Relaxed structures: HfP

In HfP, every Hf atom was replaced by Sc or Zr. Each began in the structure of HfP, and the atoms and the lattice relaxed within its symmetry.

HfP (P63/mmc), relaxed in LDA (VASP):
{"group": "P6_3/mmc", "cell": {"a": 3.606, "c": 12.227}, "sites": [["Hf", "4f", "1/3", "2/3", 0.616], ["P", "2a", 0, 0, 0], ["P", "2c", "1/3", "2/3", 0.25]]}

HfP (P63/mmc), relaxed in MS-B86bl (VASP):
{"group": "P6_3/mmc", "cell": {"a": 3.654, "c": 12.352}, "sites": [["Hf", "4f", "1/3", "2/3", 0.6159], ["P", "2a", 0, 0, 0], ["P", "2c", "1/3", "2/3", 0.25]]}

HfP (P63/mmc), relaxed in SCAN (GPAW):
{"group": "P6_3/mmc", "cell": {"a": 3.65, "c": 12.302}, "sites": [["Hf", "4f", "1/3", "2/3", 0.6161], ["P", "2a", 0, 0, 0], ["P", "2c", "1/3", "2/3", 0.25]]}

ScP (P63/mmc), relaxed in r2SCAN (our DFT code):
{"group": "P6_3/mmc", "cell": {"a": 3.748, "c": 12.587}, "sites": [["P", "2a", 0, 0, 0], ["P", "2c", "1/3", "2/3", 0.25], ["Sc", "4f", "1/3", "2/3", 0.6215]]}

ScP (P63/mmc), relaxed in SCAN (GPAW):
{"group": "P6_3/mmc", "cell": {"a": 3.745, "c": 12.571}, "sites": [["P", "2a", 0, 0, 0], ["P", "2c", "1/3", "2/3", 0.25], ["Sc", "4f", "1/3", "2/3", 0.6215]]}

ZrP (P63/mmc), relaxed in LDA (VASP):
{"group": "P6_3/mmc", "cell": {"a": 3.646, "c": 12.427}, "sites": [["P", "2a", 0, 0, 0], ["P", "2c", "1/3", "2/3", 0.25], ["Zr", "4f", "1/3", "2/3", 0.6158]]}

ZrP (P63/mmc), relaxed in MS-B86bl (VASP):
{"group": "P6_3/mmc", "cell": {"a": 3.704, "c": 12.576}, "sites": [["P", "2a", 0, 0, 0], ["P", "2c", "1/3", "2/3", 0.25], ["Zr", "4f", "1/3", "2/3", 0.6156]]}

ZrP (P63/mmc), relaxed in SCAN (GPAW):
{"group": "P6_3/mmc", "cell": {"a": 3.7, "c": 12.54}, "sites": [["P", "2a", 0, 0, 0], ["P", "2c", "1/3", "2/3", 0.25], ["Zr", "4f", "1/3", "2/3", 0.6158]]}
